Relaxed structures: In3Al2N3As2

One point defect at a time was put into In3Al2N3As2: N vacancy (site 2 of 3); In vacancy (site 2 of 3); Li interstitial. The perfect cell has 30 atoms. Its lattice was held, and the atoms relaxed.

A neutral N vacancy (site 2 of 3) in In3Al2N3As2 (Cm), 30-atom cell, relaxed in r2SCAN:
29
Lattice="6.1428 5.4794 -0.1692 -6.1428 5.4794 0.1692 -4.6859 0 7.9387" pbc="T T T"
As 0.517 1.853 1.189
As 0.322 5.479 1.161
As 0.517 9.106 1.189
In 2.926 5.479 1.503
In -3.023 3.636 1.726
In -3.023 7.322 1.726
N -2.648 1.749 2.835
N -2.648 9.21 2.835
Al -1.111 5.479 3.115
Al -0.832 1.805 3.193
Al -0.832 9.154 3.193
As -0.171 3.695 4.518
As -0.171 7.264 4.518
As -6.215 5.479 4.747
In -3.671 1.8 4.77
In -3.587 5.479 4.752
In -3.671 9.159 4.77
N -3.293 3.637 5.936
N -3.293 7.322 5.936
N -9.433 5.479 6.139
Al -1.531 3.652 6.592
Al -1.531 7.307 6.592
Al -7.675 5.479 6.792
N -1.059 5.479 7.339
In 1.21 5.479 7.321
In -4.948 3.636 7.391
In -4.948 7.323 7.391
N -7.174 3.629 7.478
N -7.174 7.33 7.478

A neutral N vacancy (site 2 of 3) in In3Al2N3As2 (Cm), 30-atom cell, relaxed in PBEsol:
29
Lattice="6.1391 5.448 -0.1621 -6.1391 5.448 0.1621 -4.6743 0 7.9294" pbc="T T T"
As 0.532 1.842 1.189
As 0.331 5.448 1.187
As 0.532 9.054 1.189
In 2.934 5.448 1.508
In -2.994 3.641 1.72
In -2.994 7.255 1.72
N -2.649 1.745 2.827
N -2.649 9.151 2.827
Al -1.178 5.448 3.104
Al -0.829 1.795 3.193
Al -0.829 9.101 3.193
As -0.16 3.69 4.52
As -0.16 7.206 4.52
In -3.555 5.448 4.738
In -3.659 1.793 4.757
As -6.187 5.448 4.758
In -3.659 9.104 4.757
N -3.292 3.609 5.937
N -3.292 7.287 5.937
N -9.428 5.448 6.122
Al -1.527 3.63 6.599
Al -1.527 7.266 6.599
Al -7.669 5.448 6.792
N -1.052 5.448 7.341
In 1.201 5.448 7.29
In -4.948 3.625 7.359
In -4.948 7.271 7.359
N -7.158 3.61 7.461
N -7.158 7.286 7.461

A neutral In vacancy (site 2 of 3) in In3Al2N3As2 (Cm), 30-atom cell, relaxed in r2SCAN:
29
Lattice="6.1428 5.4794 -0.1692 -6.1428 5.4794 0.1692 -4.6859 0 7.9387" pbc="T T T"
As 0.439 1.26 1.244
As 0.388 5.488 1.209
As 0.432 9.617 1.206
In 2.993 5.493 1.438
In -3.142 7.259 1.729
In -3.143 3.659 1.75
N -2.64 1.811 2.565
N -2.657 9.111 2.788
N -2.647 5.479 2.93
Al -0.997 1.754 3.233
Al -0.861 9.176 3.226
Al -0.846 5.534 3.287
As -0.131 3.591 4.553
As -0.025 7.385 4.633
As -6.281 5.492 4.835
In -3.621 9.108 4.756
In -3.646 5.435 4.892
N -3.366 7.33 6.007
N -3.328 3.769 6.156
N -9.393 5.259 6.195
Al -1.587 3.634 6.632
In 1.046 5.763 6.592
Al -1.596 7.348 6.599
Al -7.715 5.474 6.835
N -1.044 5.5 7.24
In -4.98 3.576 7.406
In -4.962 7.435 7.483
N -7.165 3.635 7.559
N -7.179 7.331 7.569

A neutral In vacancy (site 2 of 3) in In3Al2N3As2 (Cm), 30-atom cell, relaxed in PBEsol:
29
Lattice="6.1391 5.448 -0.1621 -6.1391 5.448 0.1621 -4.6743 0 7.9294" pbc="T T T"
As 0.387 5.45 1.204
As 0.438 9.563 1.183
As 0.43 1.277 1.251
In 2.989 5.466 1.435
In -3.135 3.642 1.74
In -3.145 7.216 1.724
N -2.669 1.802 2.583
N -2.664 9.064 2.773
N -2.646 5.448 2.926
Al -1.014 1.744 3.237
Al -0.861 9.122 3.202
Al -0.84 5.522 3.293
As -0.111 3.57 4.566
As 0.031 7.369 4.641
In -3.601 9.06 4.744
As -6.261 5.456 4.835
In -3.634 5.397 4.884
N -3.358 7.286 5.989
N -3.326 3.729 6.135
N -9.38 5.246 6.17
Al -1.584 3.609 6.637
In 1.052 5.702 6.607
Al -1.583 7.308 6.588
Al -7.703 5.441 6.842
N -1.038 5.466 7.234
In -4.966 3.531 7.401
N -7.152 3.617 7.548
In -4.953 7.389 7.463
N -7.167 7.282 7.56

A neutral Li interstitial in In3Al2N3As2 (Cm), 30-atom cell, relaxed in r2SCAN:
31
Lattice="6.1428 5.4794 -0.1692 -6.1428 5.4794 0.1692 -4.6859 0 7.9387" pbc="T T T"
As 0.358 1.885 1.114
As 0.412 5.467 1.128
As 0.412 9.262 1.128
In 3.036 5.446 1.431
In -3.107 3.804 1.6
In -3.205 7.365 1.627
Li 1.267 7.365 2.346
N -2.819 1.885 2.765
N -2.684 5.581 2.794
N -2.684 9.149 2.794
Al -0.977 1.885 3.105
Al -0.879 5.526 3.168
Al -0.879 9.204 3.168
As -0.182 3.68 4.493
As -0.111 7.365 4.523
As -6.325 5.57 4.662
In -3.698 5.557 4.734
In -3.698 9.173 4.734
In -3.58 1.885 4.865
N -3.302 3.747 5.931
N -3.319 7.365 5.925
N -9.445 5.503 6.1
Al -1.535 3.719 6.555
Al -1.565 7.365 6.564
Al -7.678 5.532 6.724
In 1.169 5.561 7.187
N -1.054 5.535 7.257
N -7.197 3.715 7.426
In -4.974 3.689 7.356
In -4.955 7.365 7.43
N -7.207 7.365 7.458

A neutral Li interstitial in In3Al2N3As2 (Cm), 30-atom cell, relaxed in PBEsol:
31
Lattice="6.1391 5.448 -0.1621 -6.1391 5.448 0.1621 -4.6743 0 7.9294" pbc="T T T"
As 0.361 1.875 1.096
As 0.42 5.409 1.126
As 0.42 9.237 1.126
In 3.04 5.413 1.436
In -3.099 3.784 1.598
In -3.205 7.323 1.624
Li 1.259 7.323 2.34
N -2.819 1.875 2.751
N -2.681 5.553 2.79
N -2.681 9.093 2.79
Al -0.97 1.875 3.094
Al -0.871 5.496 3.169
Al -0.871 9.149 3.169
As -0.169 3.655 4.504
As -0.093 7.323 4.545
As -6.308 5.543 4.666
In -3.688 5.528 4.724
In -3.688 9.118 4.724
In -3.562 1.875 4.843
N -3.293 3.727 5.913
N -3.319 7.323 5.919
N -9.432 5.47 6.075
Al -1.529 3.692 6.565
Al -1.566 7.323 6.577
Al -7.668 5.505 6.727
In 1.163 5.534 7.153
In -4.976 3.663 7.315
N -1.052 5.502 7.259
N -7.191 3.695 7.421
In -4.94 7.323 7.436
N -7.191 7.323 7.459
